Relaxed structures: Na2CaPbBr6

In Na2CaPbBr6, every Na atom was replaced by Li, K or Ag. Each began in the structure of Na2CaPbBr6, and the atoms and the lattice relaxed within its symmetry.

Na2CaPbBr6 (R3), relaxed in PBEsol (our DFT code):
{"group": "R3", "cell": {"a": 7.421, "c": 19.895}, "sites": [["Br", "9b", 0.01, 0.3163, 0.9029], ["Br", "9b", 0.0372, 0.6717, 0.067], ["Ca", "3a", 0, 0, 0.3062], ["Na", "3a", 0, 0, 0.0004], ["Na", "3a", 0, 0, 0.5035], ["Pb", "3a", 0, 0, 0.8039]]}

Na2CaPbBr6 (R3), relaxed in r2SCAN (our DFT code):
{"group": "R3", "cell": {"a": 7.447, "c": 20.164}, "sites": [["Br", "9b", 0.0087, 0.7034, 0.5993], ["Br", "9b", 0.0231, 0.3495, 0.7635], ["Ca", "3a", 0, 0, 0.6932], ["Na", "3a", 0, 0, 0.0011], ["Na", "3a", 0, 0, 0.4977], ["Pb", "3a", 0, 0, 0.1959]]}

Na2CaPbBr6 (R3), relaxed in LC-ωPBE+SOC (our DFT code):
{"group": "R3", "cell": {"a": 7.458, "c": 20.079}, "sites": [["Br", "9b", 0.0084, 0.3145, 0.9027], ["Br", "9b", 0.0365, 0.6724, 0.0673], ["Ca", "3a", 0, 0, 0.3063], ["Na", "3a", 0, 0, 0.0004], ["Na", "3a", 0, 0, 0.503], ["Pb", "3a", 0, 0, 0.804]]}

Na2CaPbBr6 (R3), relaxed in vdW-DF (SIESTA):
{"group": "R3", "cell": {"a": 7.658, "c": 20.42}, "sites": [["Br", "9b", 0.0132, 0.7087, 0.5991], ["Br", "9b", 0.0229, 0.3506, 0.763], ["Ca", "3a", 0, 0, 0.6953], ["Na", "3a", 0, 0, 0.0001], ["Na", "3a", 0, 0, 0.4951], ["Pb", "3a", 0, 0, 0.1992]]}

Li2CaPbBr6 (R3), relaxed in PBEsol (our DFT code):
{"group": "R3", "cell": {"a": 7.099, "c": 19.103}, "sites": [["Br", "9b", 0.0047, 0.3692, 0.761], ["Br", "9b", 0.0084, 0.6173, 0.2629], ["Ca", "3a", 0, 0, 0.6972], ["Li", "3a", 0, 0, 0.0038], ["Li", "3a", 0, 0, 0.503], ["Pb", "3a", 0, 0, 0.2004]]}

Li2CaPbBr6 (R3), relaxed in LC-ωPBE+SOC (our DFT code):
{"group": "R3", "cell": {"a": 7.163, "c": 19.225}, "sites": [["Br", "9b", 0.0371, 0.3404, 0.5712], ["Br", "9b", 0.0575, 0.7151, 0.0701], ["Ca", "3a", 0, 0, 0.3025], ["Li", "3a", 0, 0, 0.4975], ["Li", "3a", 0, 0, 0.9994], ["Pb", "3a", 0, 0, 0.8002]]}

K2CaPbBr6 (R3), relaxed in PBEsol (our DFT code):
{"group": "R3", "cell": {"a": 7.876, "c": 19.874}, "sites": [["Br", "9b", 0.0061, 0.3995, 0.5645], ["Br", "9b", 0.0237, 0.6172, 0.0616], ["Ca", "3a", 0, 0, 0.3049], ["K", "3a", 0, 0, 0.0176], ["K", "3a", 0, 0, 0.5194], ["Pb", "3a", 0, 0, 0.8039]]}

K2CaPbBr6 (R3), relaxed in r2SCAN (our DFT code):
{"group": "R3", "cell": {"a": 7.953, "c": 20.088}, "sites": [["Br", "9b", 0.065, 0.338, 0.7689], ["Br", "9b", 0.0721, 0.7165, 0.2719], ["Ca", "3a", 0, 0, 0.6947], ["K", "3a", 0, 0, 0.4806], ["K", "3a", 0, 0, 0.9826], ["Pb", "3a", 0, 0, 0.1959]]}

K2CaPbBr6 (R3), relaxed in LC-ωPBE+SOC (our DFT code):
{"group": "R3", "cell": {"a": 7.957, "c": 20.076}, "sites": [["Br", "9b", 0.0063, 0.4024, 0.5638], ["Br", "9b", 0.0213, 0.6131, 0.0613], ["Ca", "3a", 0, 0, 0.305], ["K", "3a", 0, 0, 0.019], ["K", "3a", 0, 0, 0.5204], ["Pb", "3a", 0, 0, 0.804]]}

Ag2CaPbBr6 (R3), relaxed in PBEsol (our DFT code):
{"group": "R3", "cell": {"a": 7.203, "c": 19.712}, "sites": [["Ag", "3a", 0, 0, 0.0073], ["Ag", "3a", 0, 0, 0.5034], ["Br", "9b", 0.006, 0.3541, 0.762], ["Br", "9b", 0.0112, 0.6364, 0.2643], ["Ca", "3a", 0, 0, 0.6918], ["Pb", "3a", 0, 0, 0.1947]]}

Ag2CaPbBr6 (R3), relaxed in LC-ωPBE+SOC (our DFT code):
{"group": "R3", "cell": {"a": 7.349, "c": 19.799}, "sites": [["Ag", "3a", 0, 0, 0.0018], ["Ag", "3a", 0, 0, 0.5044], ["Br", "9b", 0.0225, 0.3504, 0.5688], ["Br", "9b", 0.0414, 0.687, 0.0672], ["Ca", "3a", 0, 0, 0.3057], ["Pb", "3a", 0, 0, 0.8037]]}

Ag2CaPbBr6 (R3), relaxed in vdW-DF (SIESTA):
{"group": "R3", "cell": {"a": 7.629, "c": 20.173}, "sites": [["Ag", "3a", 0, 0, 0.4925], ["Ag", "3a", 0, 0, 0.9993], ["Br", "9b", 0.0185, 0.7095, 0.5993], ["Br", "9b", 0.0189, 0.3503, 0.7639], ["Ca", "3a", 0, 0, 0.695], ["Pb", "3a", 0, 0, 0.1998]]}

Ag2CaPbBr6 (R3), held on the lattice of Na2CaPbBr6, relaxed in HSE06 (our DFT code):
{"group": "R3", "cell": {"a": 7.503, "c": 20.241}, "sites": [["Ag", "3a", 0, 0, 0.0093], ["Ag", "3a", 0, 0, 0.5059], ["Br", "9b", 0.0201, 0.3514, 0.5675], ["Br", "9b", 0.0391, 0.6801, 0.0651], ["Ca", "3a", 0, 0, 0.3052], ["Pb", "3a", 0, 0, 0.8057]]}

Ag2CaPbBr6 (R3), held on the lattice of Na2CaPbBr6, relaxed in PBEsol (our DFT code):
{"group": "R3", "cell": {"a": 7.421, "c": 19.895}, "sites": [["Ag", "3a", 0, 0, 0.0005], ["Ag", "3a", 0, 0, 0.5011], ["Br", "9b", 0.0128, 0.3197, 0.0966], ["Br", "9b", 0.0193, 0.6417, 0.2657], ["Ca", "3a", 0, 0, 0.6934], ["Pb", "3a", 0, 0, 0.1943]]}

Ag2CaPbBr6 (R3), held on the lattice of Na2CaPbBr6, relaxed in r2SCAN (our DFT code):
{"group": "R3", "cell": {"a": 7.447, "c": 20.165}, "sites": [["Ag", "3a", 0, 0, 0.5007], ["Ag", "3a", 0, 0, 0.9987], ["Br", "9b", 0.0202, 0.3475, 0.5698], ["Br", "9b", 0.0398, 0.6868, 0.0674], ["Ca", "3a", 0, 0, 0.3073], ["Pb", "3a", 0, 0, 0.8055]]}
